Relaxed structures: ScCu9In2

One point defect at a time was put into ScCu9In2: Cu vacancy (site 3 of 3); In vacancy; H interstitial. The perfect cell has 36 atoms. Its lattice was held, and the atoms relaxed.

ScCu9In2 (C2/m), relaxed in r2SCAN:
{"group": "C2/m", "cell": {"a": 8.536, "b": 4.928, "c": 8.519, "beta": 109.51}, "sites": [["Cu", "2d", 0, 0.5, 0.5], ["Cu", "4i", 0.0842, 0.5, 0.2488], ["Cu", "4i", 0.1667, 0.5, 0.9991], ["Cu", "8j", 0.1677, 0.248, 0.7506], ["In", "4i", 0.1394, 0, 0.4187], ["Sc", "2a", 0, 0, 0]]}

ScCu9In2 (C2/m), relaxed in PBEsol:
{"group": "C2/m", "cell": {"a": 8.488, "b": 4.901, "c": 8.494, "beta": 109.46}, "sites": [["Cu", "2d", 0, 0.5, 0.5], ["Cu", "4i", 0.0842, 0.5, 0.2489], ["Cu", "4i", 0.1668, 0.5, 0.9992], ["Cu", "8j", 0.1676, 0.2481, 0.7506], ["In", "4i", 0.1393, 0, 0.4183], ["Sc", "2a", 0, 0, 0]]}

A neutral Cu vacancy (site 3 of 3) in ScCu9In2 (C2/m), 36-atom cell, relaxed in r2SCAN:
35
Lattice="0 8.5363 0 -7.3927 4.2682 0 -2.4642 1.4227 8.0298" pbc="T T T"
Sc -2.505 4.207 0.072
Sc -7.36 4.334 0.072
Cu -1.241 2.134 1.988
Cu -4.933 4.276 1.988
Cu -6.15 6.408 1.967
Cu -3.705 6.393 2.022
Cu -1.237 6.405 2.005
Cu -2.461 8.548 2.022
Cu -7.416 8.562 1.993
Cu -6.195 10.678 1.993
Cu -3.697 10.659 1.967
In -4.939 8.543 3.325
In -7.384 4.288 3.379
In -2.477 4.251 3.379
Cu -7.371 7.116 4.009
Cu -4.92 11.362 4.009
Cu -2.536 7.155 4.059
In -7.389 9.957 4.65
In -4.894 5.728 4.723
In -2.479 9.911 4.723
Cu -3.674 3.549 6.028
Cu -7.375 5.675 6.028
Cu -2.47 5.699 6.018
Cu -8.621 7.825 6.031
Cu -6.096 7.821 6.02
Cu -4.893 9.905 6.02
Cu -8.635 12.094 6.018
Cu -6.159 12.09 6.031
Cu -2.471 4.31 8.02
Cu -7.349 7.127 8.012
Cu -2.508 7.139 7.981
Cu -4.903 8.521 8.02
Sc -7.39 9.957 7.975
Cu -4.918 11.337 8.012
Cu -7.432 12.789 8.02

A neutral Cu vacancy (site 3 of 3) in ScCu9In2 (C2/m), 36-atom cell, relaxed in PBEsol:
35
Lattice="0 8.488 0 -7.3509 4.244 0 -2.4503 1.4147 8.0093" pbc="T T T"
Sc -2.487 4.186 0.061
Sc -7.319 4.305 0.061
Cu -1.234 2.122 1.983
Cu -4.905 4.252 1.983
Cu -6.117 6.372 1.962
Cu -3.684 6.359 2.017
Cu -1.23 6.369 2.012
Cu -7.373 8.513 1.986
Cu -2.449 8.499 2.017
Cu -6.158 10.617 1.986
Cu -3.676 10.599 1.962
In -4.914 8.496 3.32
In -2.462 4.227 3.365
In -7.342 4.263 3.365
Cu -7.33 7.077 3.999
Cu -4.893 11.298 3.999
Cu -2.532 7.12 4.052
In -7.349 9.902 4.649
In -4.866 5.692 4.712
In -2.462 9.857 4.712
Cu -3.653 3.528 6.012
Cu -7.333 5.644 6.012
Cu -2.462 5.671 6.005
Cu -8.568 7.785 6.016
Cu -6.053 7.771 6.002
Cu -4.855 9.844 6.002
Cu -8.592 12.029 6.005
Cu -6.126 12.016 6.016
Cu -2.457 4.282 7.998
Cu -7.306 7.087 7.992
Cu -2.504 7.104 7.963
Cu -4.868 8.469 7.998
Sc -7.35 9.902 7.965
Cu -4.89 11.272 7.992
Cu -7.387 12.719 7.998

A neutral In vacancy in ScCu9In2 (C2/m), 36-atom cell, relaxed in r2SCAN:
35
Lattice="0 8.5363 0 -7.3927 4.2682 0 -2.4642 1.4227 8.0298" pbc="T T T"
Cu -4.917 2.862 0.025
Cu -0.014 2.854 0.041
Cu -4.873 5.659 0.027
Cu -0.013 5.719 0.023
Cu -2.473 7.095 0.025
Cu -2.495 9.956 0.023
Cu -1.242 2.128 2.015
Cu -4.924 4.272 2.037
Cu -6.147 6.394 2.006
Cu -3.698 6.397 2.037
Cu -1.226 6.406 2.028
Cu -7.392 8.548 2.015
Cu -2.469 8.546 2.022
Cu -6.171 10.67 2.022
Cu -3.696 10.664 2.028
In -7.394 4.273 3.404
In -4.933 8.535 3.404
Cu -7.383 7.108 4.022
Cu -2.459 7.138 4.042
Cu -4.947 11.365 4.042
In -2.462 1.616 4.551
In -4.762 5.595 4.563
In -7.559 9.86 4.551
Cu -7.369 5.676 6.016
Cu -6.136 7.812 6.016
Cu -3.698 7.853 6.027
Cu -4.952 9.944 6.041
Cu -8.623 12.121 6.041
Cu -6.186 12.081 6.027
Cu -3.695 3.555 6.077
Cu -2.463 5.691 6.077
Cu -8.619 7.822 6.097
Sc -2.466 1.437 7.901
Sc -7.406 9.953 7.901
Sc -4.909 5.679 7.979

A neutral In vacancy in ScCu9In2 (C2/m), 36-atom cell, relaxed in PBEsol:
35
Lattice="0 8.488 0 -7.3509 4.244 0 -2.4503 1.4147 8.0093" pbc="T T T"
Cu -4.889 2.845 0.021
Cu -0.013 2.837 0.037
Cu -4.846 5.627 0.024
Cu -0.012 5.688 0.022
Cu -2.459 7.056 0.021
Cu -2.482 9.899 0.022
Cu -1.237 2.119 2.009
Cu -4.893 4.248 2.031
Cu -6.112 6.358 1.998
Cu -3.675 6.357 2.031
Cu -1.221 6.366 2.023
Cu -7.354 8.499 2.009
Cu -2.455 8.497 2.014
Cu -6.135 10.61 2.014
Cu -3.674 10.606 2.023
In -7.352 4.249 3.392
In -4.905 8.487 3.392
Cu -7.339 7.067 4.011
Cu -2.445 7.1 4.03
Cu -4.921 11.3 4.03
In -2.448 1.615 4.538
In -7.523 9.801 4.538
In -4.729 5.559 4.55
Cu -7.325 5.644 5.998
Cu -6.1 7.766 5.998
Cu -3.676 7.811 6.01
Cu -4.926 9.888 6.024
Cu -6.152 12.011 6.01
Cu -8.576 12.055 6.024
Cu -3.676 3.535 6.061
Cu -2.449 5.66 6.061
Cu -8.57 7.777 6.079
Sc -2.452 1.43 7.897
Sc -7.365 9.897 7.897
Sc -4.881 5.647 7.981

A neutral H interstitial in ScCu9In2 (C2/m), 36-atom cell, relaxed in PBEsol:
37
Lattice="0 8.488 0 -7.3509 4.244 0 -2.4503 1.4147 8.0093" pbc="T T T"
Cu -0.017 2.724 0.009
Cu -4.964 5.671 0.001
Cu -2.448 7.058 0.011
Cu -4.959 11.268 0.006
H -0.607 4.231 0.437
Cu -1.238 2.067 2.038
Cu -4.898 4.238 1.989
Cu -6.116 6.335 2.032
Cu -3.683 6.335 1.983
Cu -1.214 6.382 2.028
Cu -7.354 8.486 2.038
Cu -2.482 8.485 1.99
Cu -6.139 10.605 2.022
Cu -3.667 10.598 1.984
In -2.462 4.228 3.341
In -4.91 8.477 3.333
In -7.353 12.717 3.369
Cu -7.357 7.064 4.022
Cu -2.484 7.063 4.004
Cu -4.9 11.306 4.005
In -4.905 5.652 4.66
In -7.364 9.885 4.652
In -2.461 9.892 4.651
Cu -3.674 3.525 5.991
Cu -7.36 5.636 6.023
Cu -2.457 5.636 6.012
Cu -8.599 7.774 6.01
Cu -6.128 7.771 6.032
Cu -3.699 7.785 6.003
Cu -4.923 9.878 6.01
Cu -8.577 12.019 5.991
Cu -6.142 12.02 6.019
Sc -5.041 5.651 7.955
Cu -2.453 7.148 8.005
Sc -7.314 9.883 7.953
Sc -2.471 9.886 7.994
Cu -4.898 11.313 8.001
